Relaxed structures: Pt

Films of Pt were cut with (001), (110), (111) or (311) faces. Each has the bulk's composition, and bare surfaces. The in-plane lattice was held at the bulk's, and all atoms relaxed.

Pt (Fm-3m), relaxed in r2SCAN+SOC (our DFT code):
{"group": "Fm-3m", "cell": {"a": 3.941}, "sites": [["Pt", "4a", 0, 0, 0]]}

Pt (Fm-3m), relaxed in TM (VASP):
{"group": "Fm-3m", "cell": {"a": 3.92}, "sites": [["Pt", "4a", 0, 0, 0]]}

The (001) surface of Pt (Fm-3m), 9.8 Å film, relaxed in r2SCAN (our DFT code):
5
Lattice="2.786 0 0 0 2.786 0 0 0 20.8359" pbc="T T F"
Pt 1.393 1.393 6.547
Pt 0 0 8.466
Pt 1.393 1.393 10.418
Pt 0 0 12.37
Pt 1.393 1.393 14.289

The (001) surface of Pt (Fm-3m), 9.8 Å film, relaxed in r2SCAN+SOC (our DFT code):
5
Lattice="2.7864 0 0 0 2.7864 0 0 0 20.8359" pbc="T T F"
Pt 1.393 1.393 6.547
Pt 0 0 8.46
Pt 1.393 1.393 10.418
Pt 0 0 12.376
Pt 1.393 1.393 14.289

The (001) surface of Pt (Fm-3m), 9.8 Å film, relaxed in TM (VASP):
5
Lattice="2.7717 0 0 0 2.7717 0 0 0 20.8359" pbc="T T F"
Pt 1.386 1.386 6.563
Pt 0 0 8.475
Pt 1.386 1.386 10.418
Pt 0 0 12.361
Pt 1.386 1.386 14.272

The (110) surface of Pt (Fm-3m), 9.7 Å film, relaxed in r2SCAN (our DFT code):
7
Lattice="2.786 0 0 0 3.94 0 0 0 21.3112" pbc="T T F"
Pt 1.393 1.97 6.637
Pt 0 0 7.771
Pt 1.393 1.97 9.3
Pt 0 0 10.656
Pt 1.393 1.97 12.012
Pt 0 0 13.541
Pt 1.393 1.97 14.674

The (110) surface of Pt (Fm-3m), 9.7 Å film, relaxed in r2SCAN+SOC (our DFT code):
7
Lattice="2.7864 0 0 0 3.9405 0 0 0 21.3112" pbc="T T F"
Pt 1.393 1.97 6.619
Pt 0 0 7.771
Pt 1.393 1.97 9.293
Pt 0 0 10.656
Pt 1.393 1.97 12.018
Pt 0 0 13.54
Pt 1.393 1.97 14.692

The (110) surface of Pt (Fm-3m), 9.7 Å film, relaxed in TM (VASP):
7
Lattice="2.7717 0 0 0 3.9198 0 0 0 21.3112" pbc="T T F"
Pt 1.386 1.96 6.639
Pt 0 0 7.811
Pt 1.386 1.96 9.298
Pt 0 0 10.656
Pt 1.386 1.96 12.013
Pt 0 0 13.501
Pt 1.386 1.96 14.672

The (111) surface of Pt (Fm-3m), 9.0 Å film, relaxed in r2SCAN (our DFT code):
4
Lattice="2.786 0 0 -1.393 2.4127 0 0 0 19.7861" pbc="T T F"
Pt 1.393 0.804 6.478
Pt 0 1.609 8.766
Pt 0 0 11.02
Pt 1.393 0.804 13.308

The (111) surface of Pt (Fm-3m), 9.0 Å film, relaxed in PBEsol (our DFT code):
4
Lattice="2.7704 0 0 -1.3852 2.3992 0 0 0 19.7861" pbc="T T F"
Pt 1.385 0.8 6.503
Pt 0 1.599 8.772
Pt 0 0 11.014
Pt 1.385 0.8 13.283

The (111) surface of Pt (Fm-3m), 9.0 Å film, relaxed in r2SCAN+SOC (our DFT code):
4
Lattice="2.7864 0 0 -1.3932 2.4131 0 0 0 19.7861" pbc="T T F"
Pt 1.393 0.804 6.469
Pt 0 1.609 8.761
Pt 0 0 11.025
Pt 1.393 0.804 13.317

The (111) surface of Pt (Fm-3m), 9.0 Å film, relaxed in TM (VASP):
4
Lattice="2.7717 0 0 -1.3859 2.4004 0 0 0 19.7861" pbc="T T F"
Pt 1.386 0.8 6.499
Pt 0 1.6 8.771
Pt 0 0 11.015
Pt 1.386 0.8 13.287

The (311) surface of Pt (Fm-3m), 9.5 Å film, relaxed in r2SCAN (our DFT code):
8
Lattice="2.786 0 0 -1.393 4.6201 0 0 0 21.2691" pbc="T T F"
Pt 1.393 2.301 6.663
Pt 0 4.404 7.505
Pt 0 1.708 8.901
Pt 1.393 3.795 10.014
Pt 1.393 1.245 11.256
Pt 0 3.332 12.368
Pt 0 0.636 13.764
Pt 1.393 2.739 14.606

The (311) surface of Pt (Fm-3m), 9.5 Å film, relaxed in PBEsol (our DFT code):
8
Lattice="2.7704 0 0 -1.3852 4.5942 0 0 0 21.2691" pbc="T T F"
Pt 1.385 2.244 6.678
Pt 0 4.335 7.551
Pt 0 1.691 8.914
Pt 1.385 3.773 10.015
Pt 1.385 1.239 11.254
Pt 0 3.321 12.355
Pt 0 0.677 13.718
Pt 1.385 2.768 14.591

The (311) surface of Pt (Fm-3m), 9.5 Å film, relaxed in r2SCAN+SOC (our DFT code):
8
Lattice="2.7864 0 0 -1.3932 4.6207 0 0 0 21.2691" pbc="T T F"
Pt 1.393 2.275 6.654
Pt 0 4.377 7.521
Pt 0 1.709 8.897
Pt 1.393 3.797 10.021
Pt 1.393 1.244 11.248
Pt 0 3.332 12.372
Pt 0 0.663 13.748
Pt 1.393 2.766 14.616

The (311) surface of Pt (Fm-3m), 9.5 Å film, relaxed in TM (VASP):
8
Lattice="2.7717 0 0 -1.3859 4.5964 0 0 0 21.2691" pbc="T T F"
Pt 1.386 2.23 6.665
Pt 0 4.324 7.567
Pt 0 1.696 8.907
Pt 1.386 3.775 10.021
Pt 1.386 1.239 11.248
Pt 0 3.318 12.362
Pt 0 0.69 13.702
Pt 1.386 2.784 14.604
